Computed properties of Sr4Au4As3P (Imm2)

Sr4Au4As3P was modelled from SrAuP (Cmc21) by replacing 75% of the P by As in an ordered pattern.

Method
The geometry is from PBEsol (our DFT code, 420 eV cutoff) under symmetry constraints. Single-point runs followed with the hybrid HSE06 (our DFT code), r2SCAN (VASP) and the hybrid HISS (our DFT code).

Computing times, on virtual CPUs of a shared Intel Xeon server
Method | k-points | One run
PBEsol (our DFT code) | 5×5×5 | 2.3 min on 2 CPUs
r2SCAN (VASP) | 5×5×5 | not given
HSE06 (our DFT code) | 3×3×3 | 3 min on 2 CPUs
HISS (our DFT code) | 3×3×3 | 3.3 min on 2 CPUs
One run is the wall time to compute the 12-atom cell from scratch, at fixed geometry with those k-points, plus any analysis of its bands, orbitals and charges, which differs between methods.

The formation energy's elemental references include orthorhombic P. HISS is a doubly range-separated hybrid on PBE, with exact exchange only at middle range.

Structure
{"space_group": "Imm2 (No. 44)", "abc_angstrom": [6.05, 12.685, 7.783], "angles": [90, 90, 90], "sites": [["As", "4d", 0, 0.252, 0.7439], ["As", "2a", 0, 0, 0.255], ["P", "2b", 0, 0.5, 0.2641], ["Sr", "2a", 0, 0, 0.8453], ["Sr", "2b", 0.5, 0, 0.3569], ["Sr", "4d", 0, 0.2524, 0.15], ["Au", "4d", 0, 0.1272, 0.4977], ["Au", "4d", 0, 0.3784, 0.4978]]}

Properties
Band gap (eV): PBEsol gives 0.05, HSE06 gives 0.63, r2SCAN gives 0.37, HISS gives 0.81
Formation energy (eV/atom): PBEsol gives −0.803
Volume per atom (Å³): PBEsol gives 24.89
Bulk modulus (GPa): PBEsol gives 44
Harmonic-mean hole mass (m_e): r2SCAN gives 0.14
Shear modulus (GPa): PBEsol gives 22
Debye temperature from elasticity (K): PBEsol gives 191

The PBEsol gap is so narrow that the bands may be crossed or inverted.

Stability
At 0 K, PBEsol finds no imaginary vibration at the zone centre.